Relaxed structures: V2CrFe

Shear strain was applied to V2CrFe between [110] and [001]. The strain is the decrease of the right angle between them, in hundredths of a radian. Only the atoms relaxed in the strained cells.

V2CrFe (Fm-3m), relaxed in r2SCAN (our DFT code):
{"group": "Fm-3m", "cell": {"a": 5.73}, "sites": [["Cr", "4a", 0, 0, 0], ["Fe", "4b", 0, 0, 0.5], ["V", "8c", 0.25, 0.25, 0.25]]}

V2CrFe (Fm-3m), relaxed in BEEF-vdW (VASP):
{"group": "Fm-3m", "cell": {"a": 5.771}, "sites": [["Cr", "4a", 0, 0, 0], ["Fe", "4b", 0, 0, 0.5], ["V", "8c", 0.25, 0.25, 0.25]]}

V2CrFe (Fm-3m), +1.5% shear strain between [110] and [001], relaxed in r2SCAN (our DFT code):
{"group": "C2/m", "cell": {"a": 6.968, "b": 4.051, "c": 4.052, "beta": 124.69}, "sites": [["Cr", "2a", 0, 0, 0], ["Fe", "2d", 0, 0.5, 0.5], ["V", "4i", 0.25, 0, 0.7504]]}

V2CrFe (Fm-3m), +1.5% shear strain between [110] and [001], relaxed in PBEsol (our DFT code):
{"group": "C2/m", "cell": {"a": 6.926, "b": 4.027, "c": 4.028, "beta": 124.69}, "sites": [["Cr", "2a", 0, 0, 0], ["Fe", "2d", 0, 0.5, 0.5], ["V", "4i", 0.25, 0, 0.7504]]}

V2CrFe (Fm-3m), +1.5% shear strain between [110] and [001], relaxed in BEEF-vdW (VASP):
{"group": "C2/m", "cell": {"a": 7.018, "b": 4.081, "c": 4.081, "beta": 124.69}, "sites": [["Cr", "2a", 0, 0, 0], ["Fe", "2d", 0, 0.5, 0.5], ["V", "4i", 0.25, 0, 0.7504]]}

V2CrFe (Fm-3m), +1.5% shear strain between [110] and [001], relaxed in HSE06 (our DFT code):
{"group": "C2/m", "cell": {"a": 6.936, "b": 4.033, "c": 4.033, "beta": 124.69}, "sites": [["Cr", "2a", 0, 0, 0], ["Fe", "2d", 0, 0.5, 0.5], ["V", "4i", 0.25, 0.5, 0.2495]]}

V2CrFe (Fm-3m), +3% shear strain between [110] and [001], relaxed in r2SCAN (our DFT code):
{"group": "C2/m", "cell": {"a": 6.918, "b": 4.051, "c": 4.052, "beta": 124.11}, "sites": [["Cr", "2a", 0, 0, 0], ["Fe", "2d", 0, 0.5, 0.5], ["V", "4i", 0.25, 0, 0.7507]]}

V2CrFe (Fm-3m), +3% shear strain between [110] and [001], relaxed in PBEsol (our DFT code):
{"group": "C2/m", "cell": {"a": 6.877, "b": 4.027, "c": 4.028, "beta": 124.11}, "sites": [["Cr", "2a", 0, 0, 0], ["Fe", "2d", 0, 0.5, 0.5], ["V", "4i", 0.25, 0, 0.7508]]}

V2CrFe (Fm-3m), +3% shear strain between [110] and [001], relaxed in BEEF-vdW (VASP):
{"group": "C2/m", "cell": {"a": 6.968, "b": 4.081, "c": 4.081, "beta": 124.11}, "sites": [["Cr", "2a", 0, 0, 0], ["Fe", "2d", 0, 0.5, 0.5], ["V", "4i", 0.25, 0, 0.7507]]}

V2CrFe (Fm-3m), +3% shear strain between [110] and [001], relaxed in HSE06 (our DFT code):
{"group": "C2/m", "cell": {"a": 6.887, "b": 4.033, "c": 4.033, "beta": 124.11}, "sites": [["Cr", "2a", 0, 0, 0], ["Fe", "2d", 0, 0.5, 0.5], ["V", "4i", 0.25, 0.5, 0.2491]]}

V2CrFe (Fm-3m), +4.5% shear strain between [110] and [001], relaxed in r2SCAN (our DFT code):
{"group": "C2/m", "cell": {"a": 6.869, "b": 4.051, "c": 4.052, "beta": 123.54}, "sites": [["Cr", "2a", 0, 0, 0], ["Fe", "2d", 0, 0.5, 0.5], ["V", "4i", 0.2499, 0, 0.751]]}

V2CrFe (Fm-3m), +4.5% shear strain between [110] and [001], relaxed in PBEsol (our DFT code):
{"group": "C2/m", "cell": {"a": 6.828, "b": 4.027, "c": 4.028, "beta": 123.54}, "sites": [["Cr", "2a", 0, 0, 0], ["Fe", "2d", 0, 0.5, 0.5], ["V", "4i", 0.2499, 0, 0.7512]]}

V2CrFe (Fm-3m), +4.5% shear strain between [110] and [001], relaxed in BEEF-vdW (VASP):
{"group": "C2/m", "cell": {"a": 6.918, "b": 4.081, "c": 4.082, "beta": 123.54}, "sites": [["Cr", "2a", 0, 0, 0], ["Fe", "2d", 0, 0.5, 0.5], ["V", "4i", 0.2499, 0, 0.751]]}

V2CrFe (Fm-3m), +4.5% shear strain between [110] and [001], relaxed in HSE06 (our DFT code):
{"group": "C2/m", "cell": {"a": 6.837, "b": 4.033, "c": 4.034, "beta": 123.54}, "sites": [["Cr", "2a", 0, 0, 0], ["Fe", "2d", 0, 0.5, 0.5], ["V", "4i", 0.25, 0.5, 0.2487]]}
